Relaxed structures: TiMn3Ir2Al2

In TiMn3Ir2Al2, one Ti atom in 4 was replaced by V, Ta or W. All runs used one cell of 32 atoms, in which the atoms and the lattice relaxed.

TiMn3Ir2Al2 (P-4m2), spin-polarized, relaxed in PBEsol (doubtful):
{"group": "P-4m2", "cell": {"a": 4.17, "c": 5.903}, "sites": [["Al", "1b", 0.5, 0.5, 0], ["Al", "1d", 0, 0, 0.5], ["Ir", "2g", 0, 0.5, 0.7479], ["Mn", "1c", 0.5, 0.5, 0.5], ["Mn", "2g", 0, 0.5, 0.2627], ["Ti", "1a", 0, 0, 0]]}

V substituting for Ti in TiMn3Ir2Al2 (P-4m2), 1 in 4, spin-polarized, relaxed in PBEsol (doubtful):
{"group": "I-4m2", "cell": {"a": 8.32, "c": 11.771}, "sites": [["Al", "2c", 0, 0.5, 0.25], ["Al", "2d", 0, 0.5, 0.75], ["Al", "4e", 0, 0, 0.2503], ["Al", "8g", 0.2496, 0.2496, 0.5], ["Ir", "8i", 0, 0.2479, 0.8751], ["Ir", "8i", 0, 0.25, 0.3739], ["Mn", "8h", 0.2496, 0.2504, 0.75], ["Mn", "8i", 0, 0.2459, 0.129], ["Mn", "8i", 0, 0.2503, 0.6316], ["Ti", "2b", 0, 0, 0.5], ["Ti", "4f", 0, 0.5, 0.5003], ["V", "2a", 0, 0, 0]]}

Ta substituting for Ti in TiMn3Ir2Al2 (P-4m2), 1 in 4, spin-polarized, relaxed in PBEsol (doubtful):
{"group": "I-4m2", "cell": {"a": 8.355, "c": 11.832}, "sites": [["Al", "2c", 0, 0.5, 0.25], ["Al", "2d", 0, 0.5, 0.75], ["Al", "4e", 0, 0, 0.251], ["Al", "8g", 0.2486, 0.2486, 0.5], ["Ir", "8i", 0, 0.2498, 0.374], ["Ir", "8i", 0, 0.252, 0.8731], ["Mn", "8h", 0.2497, 0.2503, 0.25], ["Mn", "8i", 0, 0.2506, 0.6317], ["Mn", "8i", 0, 0.2508, 0.1317], ["Ta", "2a", 0, 0, 0], ["Ti", "2b", 0, 0, 0.5], ["Ti", "4f", 0, 0.5, 0.0006]]}

W substituting for Ti in TiMn3Ir2Al2 (P-4m2), 1 in 4, spin-polarized, relaxed in PBEsol (doubtful):
{"group": "I-4m2", "cell": {"a": 8.341, "c": 11.798}, "sites": [["Al", "2c", 0, 0.5, 0.25], ["Al", "2d", 0, 0.5, 0.75], ["Al", "4e", 0, 0, 0.2513], ["Al", "8g", 0.2483, 0.2483, 0.5], ["Ir", "8i", 0, 0.2499, 0.3739], ["Ir", "8i", 0, 0.2507, 0.8739], ["Mn", "8h", 0.2499, 0.2501, 0.75], ["Mn", "8i", 0, 0.2471, 0.1296], ["Mn", "8i", 0, 0.2509, 0.6319], ["Ti", "2b", 0, 0, 0.5], ["Ti", "4f", 0, 0.5, 0.0003], ["W", "2a", 0, 0, 0]]}
